Relaxed structures: TiNb2N3

In TiNb2N3, every Ti atom was replaced by Si, V or Mo. Each began in the structure of TiNb2N3, and the atoms and the lattice relaxed within its symmetry.

TiNb2N3 (P-3m1), unstable to distortion according to a learned potential, relaxed in PBE (VASP):
{"group": "P-3m1", "cell": {"a": 3.071, "c": 15.27}, "sites": [["N", "2c", 0, 0, 0.2574], ["N", "2d", "1/3", "2/3", 0.4132], ["N", "2d", "1/3", "2/3", 0.9147], ["Nb", "1a", 0, 0, 0], ["Nb", "1b", 0, 0, 0.5], ["Nb", "2d", "1/3", "2/3", 0.1717], ["Ti", "2d", "1/3", "2/3", 0.6651]]}

SiNb2N3 (P-3m1), relaxed in PBE (VASP):
{"group": "P-3m1", "cell": {"a": 2.86, "c": 16.627}, "sites": [["N", "2c", 0, 0, 0.2774], ["N", "2d", "1/3", "2/3", 0.3999], ["N", "2d", "1/3", "2/3", 0.9123], ["Nb", "1a", 0, 0, 0], ["Nb", "1b", 0, 0, 0.5], ["Nb", "2d", "1/3", "2/3", 0.1728], ["Si", "2d", "1/3", "2/3", 0.6628]]}

VNb2N3 (P-3m1), unstable to distortion according to a learned potential, relaxed in PBE (VASP):
{"group": "P-3m1", "cell": {"a": 3.059, "c": 14.999}, "sites": [["N", "2c", 0, 0, 0.2616], ["N", "2d", "1/3", "2/3", 0.4135], ["N", "2d", "1/3", "2/3", 0.912], ["Nb", "1a", 0, 0, 0], ["Nb", "1b", 0, 0, 0.5], ["Nb", "2d", "1/3", "2/3", 0.1751], ["V", "2d", "1/3", "2/3", 0.6632]]}

MoNb2N3 (P-3m1), unstable to distortion according to a learned potential, relaxed in PBE (VASP):
{"group": "P-3m1", "cell": {"a": 3.126, "c": 15.021}, "sites": [["Mo", "2d", "1/3", "2/3", 0.663], ["N", "2c", 0, 0, 0.253], ["N", "2d", "1/3", "2/3", 0.4179], ["N", "2d", "1/3", "2/3", 0.9151], ["Nb", "1a", 0, 0, 0], ["Nb", "1b", 0, 0, 0.5], ["Nb", "2d", "1/3", "2/3", 0.1681]]}

VNb2N3 (P-3m1), held on the lattice of TiNb2N3, spin-polarized, relaxed in PBE (VASP):
{"group": "P-3m1", "cell": {"a": 3.071, "c": 15.273}, "sites": [["N", "2c", 0, 0, 0.2614], ["N", "2d", "1/3", "2/3", 0.4135], ["N", "2d", "1/3", "2/3", 0.9121], ["Nb", "1a", 0, 0, 0], ["Nb", "1b", 0, 0, 0.5], ["Nb", "2d", "1/3", "2/3", 0.1751], ["V", "2d", "1/3", "2/3", 0.6634]]}
